Relaxed structures: TiIr2Ga

Films of TiIr2Ga with (100) faces were cut to different thicknesses. Each has the bulk's composition, and bare surfaces. Indices refer to the conventional cell of the ordered crystal (I4/mmm). On the tetragonal axes of the simpler crystal in which Ti and Ga aren't told apart, (100) is of the type {110}. The in-plane lattice was held at the bulk's, and all atoms relaxed.

The (100) surface of TiIr2Ga (I4/mmm), 4.1 Å film, relaxed in r2SCAN:
8
Lattice="6.8841 0 0 0 4.0776 0 0 0 15.0251" pbc="T T F"
Ga 0 2.039 6.048
Ti 3.442 2.039 6.547
Ir 1.414 0 6.571
Ir 5.47 0 6.571
Ti 0 0 8.479
Ir 2.028 2.039 8.454
Ir 4.856 2.039 8.454
Ga 3.442 0 8.977

The (100) surface of TiIr2Ga (I4/mmm), 4.1 Å film, relaxed in PBEsol:
8
Lattice="6.8918 0 0 0 4.0502 0 0 0 15.0251" pbc="T T F"
Ga 0 2.025 6.062
Ti 3.446 2.025 6.539
Ir 1.419 0 6.587
Ir 5.473 0 6.587
Ir 2.027 2.025 8.438
Ir 4.865 2.025 8.438
Ti 0 0 8.486
Ga 3.446 0 8.963

The (100) surface of TiIr2Ga (I4/mmm), 4.1 Å film, relaxed in r2SCAN+SOC:
8
Lattice="6.9008 0 0 0 4.0725 0 0 0 15.0251" pbc="T T F"
Ga 0 2.036 6.063
Ti 3.45 2.036 6.531
Ir 1.415 0 6.576
Ir 5.486 0 6.576
Ir 2.036 2.036 8.449
Ir 4.865 2.036 8.449
Ti 0 0 8.494
Ga 3.45 0 8.962

The (100) surface of TiIr2Ga (I4/mmm), 6.1 Å film, relaxed in r2SCAN:
12
Lattice="6.8841 0 0 0 4.0776 0 0 0 17.0502" pbc="T T F"
Ga 0 2.039 6.103
Ti 3.442 2.039 6.502
Ir 1.592 0 6.594
Ir 5.292 0 6.594
Ti 0 0 8.525
Ga 3.442 0 8.525
Ir 1.804 2.039 8.525
Ir 5.081 2.039 8.525
Ir 1.592 0 10.457
Ir 5.292 0 10.457
Ti 3.442 2.039 10.548
Ga 0 2.039 10.947

The (100) surface of TiIr2Ga (I4/mmm), 6.1 Å film, relaxed in PBEsol:
12
Lattice="6.8918 0 0 0 4.0502 0 0 0 17.0502" pbc="T T F"
Ga 0 2.025 6.135
Ti 3.446 2.025 6.517
Ir 1.605 0 6.608
Ir 5.287 0 6.608
Ti 0 0 8.525
Ga 3.446 0 8.525
Ir 1.793 2.025 8.525
Ir 5.098 2.025 8.525
Ir 1.605 0 10.442
Ir 5.287 0 10.442
Ti 3.446 2.025 10.533
Ga 0 2.025 10.915

The (100) surface of TiIr2Ga (I4/mmm), 6.1 Å film, relaxed in r2SCAN+SOC:
12
Lattice="6.9008 0 0 0 4.0725 0 0 0 17.0502" pbc="T T F"
Ga 0 2.036 6.126
Ti 3.45 2.036 6.5
Ir 1.595 0 6.592
Ir 5.306 0 6.592
Ti 0 0 8.525
Ga 3.45 0 8.525
Ir 1.809 2.036 8.525
Ir 5.091 2.036 8.525
Ir 1.595 0 10.458
Ir 5.306 0 10.458
Ti 3.45 2.036 10.55
Ga 0 2.036 10.924

The (100) surface of TiIr2Ga (I4/mmm), 8.1 Å film, relaxed in r2SCAN:
16
Lattice="6.8841 0 0 0 4.0776 0 0 0 19.0753" pbc="T T F"
Ga 0 2.039 6.123
Ti 3.442 2.039 6.505
Ir 1.58 0 6.599
Ir 5.304 0 6.599
Ti 0 0 8.548
Ga 3.442 0 8.455
Ir 1.723 2.039 8.516
Ir 5.161 2.039 8.516
Ti 3.442 2.039 10.528
Ir 1.719 0 10.559
Ir 5.165 0 10.559
Ga 0 2.039 10.621
Ir 1.862 2.039 12.476
Ir 5.022 2.039 12.476
Ti 0 0 12.57
Ga 3.442 0 12.953

The (100) surface of TiIr2Ga (I4/mmm), 8.1 Å film, relaxed in PBEsol:
16
Lattice="6.8918 0 0 0 4.0502 0 0 0 19.0753" pbc="T T F"
Ga 0 2.025 6.159
Ti 3.446 2.025 6.526
Ir 1.595 0 6.62
Ir 5.297 0 6.62
Ga 3.446 0 8.473
Ir 1.722 2.025 8.523
Ir 5.17 2.025 8.523
Ti 0 0 8.552
Ti 3.446 2.025 10.523
Ir 1.724 0 10.552
Ir 5.168 0 10.552
Ga 0 2.025 10.603
Ti 0 0 12.549
Ir 1.851 2.025 12.455
Ir 5.041 2.025 12.455
Ga 3.446 0 12.916

The (100) surface of TiIr2Ga (I4/mmm), 8.1 Å film, relaxed in r2SCAN+SOC:
16
Lattice="6.9008 0 0 0 4.0725 0 0 0 19.0753" pbc="T T F"
Ga 0 2.036 6.127
Ti 3.45 2.036 6.508
Ir 1.574 0 6.601
Ir 5.327 0 6.601
Ga 3.45 0 8.451
Ir 1.726 2.036 8.516
Ir 5.175 2.036 8.516
Ti 0 0 8.561
Ti 3.45 2.036 10.515
Ir 1.725 0 10.559
Ir 5.176 0 10.559
Ga 0 2.036 10.624
Ir 1.876 2.036 12.475
Ir 5.024 2.036 12.475
Ti 0 0 12.567
Ga 3.45 0 12.948
